Relaxed structures: Hf3ZrO8

In Hf3ZrO8, one Zr atom in 4 was replaced by Ti or Ta. All runs used one cell of 48 atoms, in which the atoms and the lattice relaxed.

Ti substituting for Zr in Hf3ZrO8 (P-4m2), 1 in 4, relaxed in PBE (VASP):
{"group": "I-4m2", "cell": {"a": 7.178, "c": 20.927}, "sites": [["Hf", "2c", 0, 0.5, 0.25], ["Hf", "2d", 0, 0.5, 0.75], ["Hf", "4e", 0, 0, 0.2499], ["Hf", "16j", 0.2489, 0.251, 0.8749], ["O", "8i", 0, 0.2267, 0.0461], ["O", "8i", 0, 0.2389, 0.5507], ["O", "8i", 0, 0.2449, 0.6744], ["O", "8i", 0, 0.246, 0.1728], ["O", "8i", 0, 0.2512, 0.7987], ["O", "8i", 0, 0.2513, 0.2985], ["O", "8i", 0, 0.2744, 0.4239], ["O", "8i", 0, 0.2773, 0.9216], ["Ti", "2a", 0, 0, 0], ["Zr", "2b", 0, 0, 0.5], ["Zr", "4f", 0, 0.5, 0.5018]]}

Ta substituting for Zr in Hf3ZrO8 (P-4m2), 1 in 4, spin-polarized, relaxed in PBE (VASP):
{"group": "I-4m2", "cell": {"a": 7.192, "c": 20.924}, "sites": [["Hf", "2c", 0, 0.5, 0.25], ["Hf", "2d", 0, 0.5, 0.75], ["Hf", "4e", 0, 0, 0.2497], ["Hf", "16j", 0.2494, 0.2505, 0.8747], ["O", "8i", 0, 0.2418, 0.0478], ["O", "8i", 0, 0.245, 0.5501], ["O", "8i", 0, 0.2488, 0.6743], ["O", "8i", 0, 0.2491, 0.1733], ["O", "8i", 0, 0.25, 0.2983], ["O", "8i", 0, 0.2504, 0.7989], ["O", "8i", 0, 0.2598, 0.9234], ["O", "8i", 0, 0.2614, 0.4232], ["Ta", "2a", 0, 0, 0], ["Zr", "2b", 0, 0, 0.5], ["Zr", "4f", 0, 0.5, 0.5007]]}
